Crystal record: YSc2InAs (P4/mmm)

YSc2InAs was modelled from YSc2InN (P4/mmm) by replacing N by As.

r2SCAN: meta-GGA DFT (VASP), gave the structure
HSE06: hybrid DFT (VASP), at the r2SCAN geometry
PBEsol: plane-wave DFT (VASP), relaxed for itself
SevenNet-0: machine-learned potential, relaxed for itself

Computing times, on virtual CPUs of a shared AMD EPYC server
Method | k-points | One run
r2SCAN (VASP) | 9×9×8 | not given
r2SCAN (GPAW) | 9×9×8 | 15 min on 8 CPUs
PBEsol (VASP) | 9×9×8 | not given
r2SCAN+rVV10 (VASP) | 9×9×8 | not given
mBEEF (VASP) | 9×9×8 | not given
HSE06 (VASP) | 8×8×6 | not given
SevenNet-0 | n/a | under 1 s on 1 CPU
One run is the wall time to compute the 5-atom cell from scratch, at fixed geometry with those k-points, plus any analysis of its bands, orbitals and charges, which differs between methods. HSE06 (VASP) takes its exact exchange from every second k-point along each axis.

A machine-learned potential finds that this structure, once disturbed, distorts and gains at least 128 meV per atom. HSE06 tends to make a metal's bands too wide and its moments too large, so a GGA is often nearer to measurement. The density of states is a broadened average over interpolated bands, and can be 20% or more from the value at the Fermi level itself.

Property | Method and value
Formation energy (eV/atom) | r2SCAN gives −0.702, PBEsol gives −0.575, SevenNet-0 gives −0.491
Volume per atom (Å³) | r2SCAN gives 26.86, PBEsol gives 26.10, SevenNet-0 gives 27.52
Bulk modulus (GPa) | SevenNet-0 gives 64
Density of states at E_F (states/eV per atom) | r2SCAN gives 0.50, HSE06 gives 0.39, PBEsol gives 0.50
Highest phonon at Γ (cm⁻¹) | SevenNet-0 gives 399

It has no band gap in r2SCAN, and the states at the Fermi level are mainly Sc d and Y d. It has none in HSE06 either.

At 0 K, local-orbital BLYP in the program SIESTA finds it unstable, with imaginary vibration at the zone centre (down to 63i cm⁻¹).

data_YSc2InAs
_symmetry_space_group_name_H-M 'P4/mmm'
_symmetry_Int_Tables_number 123
_cell_length_a 5.024
_cell_length_b 5.024
_cell_length_c 5.319
_cell_angle_alpha 90
_cell_angle_beta 90
_cell_angle_gamma 90
loop_
_atom_site_label
_atom_site_fract_x
_atom_site_fract_y
_atom_site_fract_z
As1 0 0 0.5
Sc1 0 0.5 0.5
Y1 0 0 0
In1 0.5 0.5 0